Relaxed structures: NbAl3

In NbAl3, one Nb atom in 9 was replaced by Fe or Sn. All runs used one cell of 36 atoms, in which the atoms and the lattice relaxed.

NbAl3 (I4/mmm), relaxed in PBEsol:
{"group": "I4/mmm", "cell": {"a": 3.824, "c": 8.567}, "sites": [["Al", "2b", 0, 0, 0.5], ["Al", "4d", 0, 0.5, 0.25], ["Nb", "2a", 0, 0, 0]]}

Fe substituting for Nb in NbAl3 (I4/mmm), 1 in 9, spin-polarized, relaxed in PBEsol:
{"group": "I4/mmm", "cell": {"a": 11.458, "c": 8.495}, "sites": [["Al", "2b", 0, 0, 0.5], ["Al", "4d", 0, 0.5, 0.25], ["Al", "8h", 0.1625, 0.1625, 0], ["Al", "8j", 0, 0.3329, 0.5], ["Al", "16k", 0.1667, 0.3333, 0.25], ["Al", "16n", 0, 0.1664, 0.248], ["Fe", "2a", 0, 0, 0], ["Nb", "8h", 0.166, 0.166, 0.5], ["Nb", "8i", 0, 0.3344, 0]]}

Fe substituting for Nb in NbAl3 (I4/mmm), 1 in 9, spin-polarized, relaxed in r2SCAN:
{"group": "I4/mmm", "cell": {"a": 11.498, "c": 8.507}, "sites": [["Al", "2b", 0, 0, 0.5], ["Al", "4d", 0, 0.5, 0.25], ["Al", "8h", 0.1637, 0.1637, 0], ["Al", "8j", 0, 0.333, 0.5], ["Al", "16k", 0.1667, 0.3333, 0.25], ["Al", "16n", 0, 0.1665, 0.2481], ["Fe", "2a", 0, 0, 0], ["Nb", "8h", 0.1658, 0.1658, 0.5], ["Nb", "8i", 0, 0.3342, 0]]}

Fe substituting for Nb in NbAl3 (I4/mmm), 1 in 9, spin-polarized, relaxed in HSE06:
{"group": "I4/mmm", "cell": {"a": 11.491, "c": 8.526}, "sites": [["Al", "2b", 0, 0, 0.5], ["Al", "4d", 0, 0.5, 0.25], ["Al", "8h", 0.1647, 0.1647, 0], ["Al", "8j", 0, 0.3331, 0.5], ["Al", "16k", 0.1666, 0.3334, 0.25], ["Al", "16n", 0, 0.1668, 0.2489], ["Fe", "2a", 0, 0, 0], ["Nb", "8h", 0.1657, 0.1657, 0.5], ["Nb", "8i", 0, 0.334, 0]]}

Sn substituting for Nb in NbAl3 (I4/mmm), 1 in 9, relaxed in PBEsol:
{"group": "I4/mmm", "cell": {"a": 11.603, "c": 8.573}, "sites": [["Al", "2b", 0, 0, 0.5], ["Al", "4d", 0, 0.5, 0.25], ["Al", "8h", 0.1719, 0.1719, 0], ["Al", "8j", 0, 0.3338, 0.5], ["Al", "16k", 0.1667, 0.3333, 0.25], ["Al", "16n", 0, 0.1725, 0.2547], ["Nb", "8h", 0.1645, 0.1645, 0.5], ["Nb", "8i", 0, 0.3345, 0], ["Sn", "2a", 0, 0, 0]]}

Sn substituting for Nb in NbAl3 (I4/mmm), 1 in 9, relaxed in r2SCAN:
{"group": "I4/mmm", "cell": {"a": 11.633, "c": 8.573}, "sites": [["Al", "2b", 0, 0, 0.5], ["Al", "4d", 0, 0.5, 0.25], ["Al", "8h", 0.1718, 0.1718, 0], ["Al", "8j", 0, 0.3338, 0.5], ["Al", "16k", 0.1667, 0.3333, 0.25], ["Al", "16n", 0, 0.1724, 0.2543], ["Nb", "8h", 0.1646, 0.1646, 0.5], ["Nb", "8i", 0, 0.3343, 0], ["Sn", "2a", 0, 0, 0]]}

Sn substituting for Nb in NbAl3 (I4/mmm), 1 in 9, relaxed in HSE06:
{"group": "I4/mmm", "cell": {"a": 11.62, "c": 8.595}, "sites": [["Al", "2b", 0, 0, 0.5], ["Al", "4d", 0, 0.5, 0.25], ["Al", "8h", 0.1725, 0.1725, 0], ["Al", "8j", 0, 0.3339, 0.5], ["Al", "16k", 0.1667, 0.3333, 0.25], ["Al", "16n", 0, 0.1725, 0.2554], ["Nb", "8h", 0.1645, 0.1645, 0.5], ["Nb", "8i", 0, 0.3339, 0], ["Sn", "2a", 0, 0, 0]]}
